Relaxed structures: TaIr2

In TaIr2, a fraction x of the Ta atoms was replaced by Nb. Every composition used one cell of 12 atoms with 4 of these sites, and the atoms and the lattice relaxed.

TaIr2 (P-1), relaxed in r2SCAN (VASP):
{"group": "P-1", "cell": {"a": 3.966, "b": 4.81, "c": 5.523, "alpha": 75.57, "beta": 89.98, "gamma": 65.66}, "sites": [["Ir", "1a", 0, 0, 0], ["Ir", "1b", 0, 0, 0.5], ["Ir", "2i", 0.3281, 0.3442, 0.6822], ["Ta", "2i", 0.3491, 0.3018, 0.1919]]}

TaIr2 (P-1), relaxed in PBEsol (VASP):
{"group": "P-1", "cell": {"a": 3.944, "b": 4.79, "c": 5.493, "alpha": 75.32, "beta": 89.99, "gamma": 65.7}, "sites": [["Ir", "1a", 0, 0, 0], ["Ir", "1b", 0, 0, 0.5], ["Ir", "2i", 0.3284, 0.3434, 0.68], ["Ta", "2i", 0.3484, 0.3032, 0.1903]]}

Ta3NbIr8 (P1), relaxed in PBEsol (VASP):
12
Lattice="-4.3664 -1.9716 0.0089 -2.843 1.9704 -5.2684 1.5225 -3.9425 -5.2779" pbc="T T T"
Ir -2.083 -1.977 -7.911
Ir -3.854 -3.942 -6.958
Ir -3.852 -0.001 -6.958
Ta -1.23 -3.944 -6.274
Ta -5.597 -1.971 -6.264
Ir -2.841 -1.972 -5.268
Ir -2.844 1.97 -5.267
Ta -0.09 -1.971 -4.27
Nb -4.457 -0.001 -4.263
Ir -1.831 -3.943 -3.578
Ir -1.836 -0.002 -3.581
Ir -3.607 -1.967 -2.632

TaNbIr4 (P1), relaxed in r2SCAN (VASP):
12
Lattice="-4.3863 -1.9825 0.0011 -2.8653 1.981 -5.3079 1.5199 -3.9639 -5.3097" pbc="T T T"
Ir -2.109 -1.983 -7.967
Ir -3.887 -3.964 -7.001
Ir -3.887 0 -7.001
Ta -1.253 -3.964 -6.325
Ta -5.639 -1.983 -6.323
Ir -2.862 -1.983 -5.308
Ir -7.247 -0.001 -5.306
Nb -0.095 -1.982 -4.291
Nb -4.481 -0.001 -4.289
Ir -1.844 -3.965 -3.615
Ir -1.843 -0.001 -3.614
Ir -3.629 -1.983 -2.658

TaNbIr4 (P1), relaxed in PBEsol (VASP):
12
Lattice="-4.3678 -1.97 0.012 -2.8401 1.9689 -5.2641 1.5267 -3.939 -5.2766" pbc="T T T"
Ir -2.081 -1.97 -7.908
Ir -3.847 -3.939 -6.956
Ir -3.846 0 -6.956
Ta -1.227 -3.939 -6.267
Ta -5.595 -1.97 -6.255
Ir -2.839 -1.97 -5.263
Ir -7.206 -0.001 -5.251
Nb -0.087 -1.97 -4.27
Nb -4.454 -0.001 -4.258
Ir -1.833 -3.94 -3.573
Ir -1.832 -0.001 -3.573
Ir -3.608 -1.97 -2.631

TaNb3Ir8 (P1), relaxed in PBEsol (VASP):
12
Lattice="-4.369 -1.968 0.0167 -2.8353 1.9669 -5.2596 1.5328 -3.9352 -5.2768" pbc="T T T"
Ir -2.071 -1.963 -7.9
Ir -3.841 -3.936 -6.958
Ir -3.835 0 -6.954
Ta -1.222 -3.936 -6.263
Nb -5.589 -1.968 -6.244
Ir 1.532 -3.935 -5.276
Ir -2.833 -1.968 -5.259
Nb -0.082 -1.966 -4.271
Nb -4.45 -0.003 -4.256
Ir -1.831 -3.936 -3.564
Ir -1.833 0 -3.564
Ir -3.604 -1.973 -2.625

NbIr2 (P-1), relaxed in r2SCAN (VASP):
{"group": "P-1", "cell": {"a": 3.96, "b": 4.816, "c": 5.523, "alpha": 75.29, "beta": 90.0, "gamma": 65.74}, "sites": [["Ir", "1a", 0, 0, 0], ["Ir", "1b", 0, 0, 0.5], ["Ir", "2i", 0.3286, 0.3429, 0.6796], ["Nb", "2i", 0.3493, 0.3014, 0.1911]]}

NbIr2 (P-1), relaxed in PBEsol (VASP):
{"group": "P-1", "cell": {"a": 3.931, "b": 4.791, "c": 5.497, "alpha": 74.94, "beta": 90.0, "gamma": 65.79}, "sites": [["Ir", "1a", 0, 0, 0], ["Ir", "1b", 0, 0, 0.5], ["Ir", "2i", 0.3288, 0.3426, 0.6763], ["Nb", "2i", 0.3483, 0.3035, 0.1887]]}
